Computed properties of Co3GaAl2 (P4/mmm)

The starting structure is a calculated one from the Alexandria database (agm005716979).

PBEsol: plane-wave DFT (our DFT code), gave the structure
HSE06: hybrid DFT (our DFT code), at the PBEsol geometry
MACE-MPA-0: machine-learned potential, relaxed for itself
TASK: meta-GGA DFT (VASP), at the PBEsol geometry

Computing times, on virtual CPUs of a shared AMD EPYC server
Method | k-points | One run
PBEsol (our DFT code) | 14×14×5 | 26 s on 1 CPU
TASK (VASP) | 14×14×5 | not given
r2SCAN (GPAW) | 14×14×5 | not given
HSE06 (our DFT code) | 13×13×5 | 54 s on 6 CPUs
MACE-MPA-0 | n/a | under 1 s on 1 CPU
PBEsol+DMFT (w2dynamics) | 12×12×4 | not given
One run is the wall time to compute the 6-atom cell from scratch, at fixed geometry with those k-points, plus any analysis of its bands, orbitals and charges, which differs between methods. DMFT's k-points and times are for primitive cells, which can have fewer atoms, and one run covers its bands and all the iterations of its loop.

The properties listed below are for a state with no moment on Co. HSE06 tends to make a metal's bands too wide and its moments too large, so a GGA is often nearer to measurement. TASK is a meta-GGA for band gaps, whose exchange depends strongly on the kinetic energy density, with LDA correlation. The density of states is a broadened average over interpolated bands, and can be 20% or more from the value at the Fermi level itself.

data_Co3GaAl2
_symmetry_space_group_name_H-M 'P4/mmm'
_symmetry_Int_Tables_number 123
_cell_length_a 2.83
_cell_length_b 2.83
_cell_length_c 8.471
_cell_angle_alpha 90
_cell_angle_beta 90
_cell_angle_gamma 90
loop_
_atom_site_label
_atom_site_fract_x
_atom_site_fract_y
_atom_site_fract_z
Al1 0.5 0.5 0.1658
Co1 0 0 0
Co2 0 0 0.3335
Ga1 0.5 0.5 0.5

Property | Method and value
Formation energy (eV/atom) | PBEsol gives −0.527, MACE-MPA-0 gives −0.501
Volume per atom (Å³) | PBEsol gives 11.31, MACE-MPA-0 gives 11.70
Bulk modulus (GPa) | PBEsol gives 197, MACE-MPA-0 gives 186
Density of states at E_F (states/eV per atom) | PBEsol gives 0.56, HSE06 gives 0.22, TASK gives 0.44
Shear modulus (GPa) | PBEsol gives 109, MACE-MPA-0 gives 103
Debye temperature from elasticity (K) | PBEsol gives 568, MACE-MPA-0 gives 556
Highest phonon at Γ (cm⁻¹) | PBEsol gives 400, MACE-MPA-0 gives 359

It has no band gap in PBEsol, and the states at the Fermi level are mainly Co d. It has none in HSE06 either. Dynamical mean-field theory (PBEsol+DMFT in w2dynamics; U = 7.3 eV and J = 0.88 eV on Co d) describes the paramagnet at 600 K. Such results depend on U and J. The paramagnet is a Fermi liquid. It has a mass enhancement of 1.4 and no large unscreened d moment.

At 0 K, PBEsol finds no imaginary vibration at the zone centre.